Computed properties of Li6TaNbO8 (P-1)

Li6TaNbO8 was derived from Li3TaO4 (C2/m) by replacing 50% of the Ta by Nb in an ordered pattern.

Structure relaxed by PBEsol in the program VASP. Also run on that structure: the hybrid HSE06 (VASP). Relaxed separately: the machine-learned potential MACE-MPA-0.

Computing times, on virtual CPUs of a shared Intel Xeon server
Method | k-points | One run
PBEsol (VASP) | 5×5×5 | not given
r2SCAN (Quantum ESPRESSO) | 5×5×5 | 11 min on 16 CPUs
MS-B86bl (VASP) | 5×5×5 | not given
HSE03 (VASP) | 3×3×3 | not given
HSE06 (VASP) | 3×3×3 | not given
RPA@r2SCAN (VASP) | n/a | not given
MACE-MPA-0 | n/a | 1 s on 1 CPU
One run is the wall time to compute the 16-atom cell from scratch, at fixed geometry with those k-points, plus any analysis of its bands, orbitals and charges, which differs between methods. The RPA's time for a cell covers about twenty starts of its program, on the primitive cell and several k-meshes, which count as one run.

A machine-learned potential finds that this structure, once disturbed, distorts and gains at least 6 meV per atom. A review of the runs doubts the band gap from r2SCAN (Quantum ESPRESSO), as the pseudopotential, basis or grid may have caused an error.

The crystal is triclinic, P-1 (No. 2), with a = 5.123 Å, b = 5.933 Å, c = 5.933 Å, α = 61.5°, β = 88.6°, γ = 70.9°. Its sites are Li 1a (0, 0, 0), 1g (0, 1/2, 1/2), 2i (0.502, 0.518, 0.271), 2i (0.502, 0.019, 0.769); O 2i (0.774, 0.251, 0.139), 2i (0.226, 0.248, 0.362), 2i (0.239, 0.263, 0.883), 2i (0.240, 0.762, 0.381); Nb 1c (0, 1/2, 0); Ta 1b (0, 0, 1/2).

Property | Method and value
Band gap (eV) | PBEsol gives 2.40, HSE06 gives 3.87
Formation energy (eV/atom) | PBEsol gives −2.497, MACE-MPA-0 gives −2.516
Volume per atom (Å³) | PBEsol gives 9.24, MACE-MPA-0 gives 9.74
Bulk modulus (GPa) | MACE-MPA-0 gives 97
Harmonic-mean electron mass (m_e) | PBEsol gives 1.023
Harmonic-mean hole mass (m_e) | PBEsol gives 1.26

In PBEsol the gap is indirect; the valence edge is mainly O p; the conduction edge is mainly Nb d and Ta d.

At 0 K, MACE-MPA-0 finds it unstable, with imaginary vibration at the zone centre (down to 66i cm⁻¹). The RPA's numerical error is about 5 meV per atom in a crystal with a clear gap and 15 in one without, or at times three times that, so it doesn't resolve smaller differences. In RPA@r2SCAN (VASP), at the PBEsol geometry and so with some strain energy, this crystal's formation energy from the elements is −2.589 eV/atom.